Computed properties of Ba2As3P3 (Cm)

This crystal was built from BaP3 (C2/m) by replacing 50% of the P by As in an ordered pattern.

The geometry is from HSE06 (VASP, 520 eV cutoff) under symmetry constraints. Single-point runs followed with RPA@r2SCAN (VASP). Values from r2SCAN (VASP) and the machine-learned potential PET-OMat-S follow a separate relaxation.

Computing times, on virtual CPUs of a shared AMD EPYC server
Method | k-points | One run
HSE06 (VASP) | 2×2×3 | 7.2 min on 1 CPU
r2SCAN (VASP) | 4×4×6 | 4.5 min on 1 CPU
TPSS (VASP) | 4×4×6 | 5 min on 1 CPU
mBEEF (VASP) | 4×4×6 | 3 min on 2 CPUs
B3PW91 (VASP) | 2×2×3 | 1.9 min on 6 CPUs
RPA@r2SCAN (VASP) | n/a | 96 min on 16 CPUs
PET-OMat-S | n/a | under 1 s on 1 CPU
One run is the wall time to compute the 8-atom cell from scratch, at fixed geometry with those k-points, plus any analysis of its bands, orbitals and charges, which differs between methods. Semilocal runs correct the energies, forces and stresses of HSE06 (VASP) and B3PW91 (VASP) for a coarse k-mesh, and a single run's time leaves them out. The RPA's time for a cell covers about twenty starts of its program, on the primitive cell and several k-meshes, which count as one run.

The formation energy's elemental references include orthorhombic P. The RPA's numerical error is about 5 meV per atom in a crystal with a clear gap and 15 in one without, or at times three times that, so it doesn't resolve smaller differences. The HSE06 k-mesh is coarse, which can put its gap about 0.1 eV off.

Property | HSE06 | r2SCAN | RPA@r2SCAN | PET-OMat-S
Band gap (eV) | 1.12 | 0.75 | n/a | n/a
Formation energy (eV/atom) | −0.723 | −0.769 | −0.743 | −0.607
Volume per atom (Å³) | 26.46 | 26.74 | n/a | 27.37
Bulk modulus (GPa) | 41 | 42 | n/a | 36
Harmonic-mean electron mass (m_e) | n/a | 0.378 | n/a | n/a
Harmonic-mean hole mass (m_e) | n/a | 0.64 | n/a | n/a

In HSE06 the gap is indirect. mBEEF in the program VASP disagrees on the harmonic-mean hole mass, giving 0.97 m_e. PBEsol in the program VASP disagrees on the band gap, giving 0.29 eV.

At 0 K, PBEsol in the program VASP finds no imaginary vibration at the zone centre. Its HSE06 energy of mixing from BaP3 and BaAs3 in the C2/m structure is +37 meV/atom. In RPA@r2SCAN (VASP), at the HSE06 geometry, this crystal's energy of mixing from BaP3 and BaAs3 in the C2/m structure is 30.4 meV/atom.

Monoclinic, Cm (No. 8), with a = 11.885 Å, b = 7.889 Å, c = 4.904 Å, β = 113.0°
As 2a (0.5964, 0, 0.994), 4b (0.4124, 0.238, 0.286)
P 2a (0.4028, 0, 0.006), 4b (0.0892, 0.263, 0.712)
Ba 2a (0.8261, 0, 0.688), 2a (0.1716, 0, 0.316)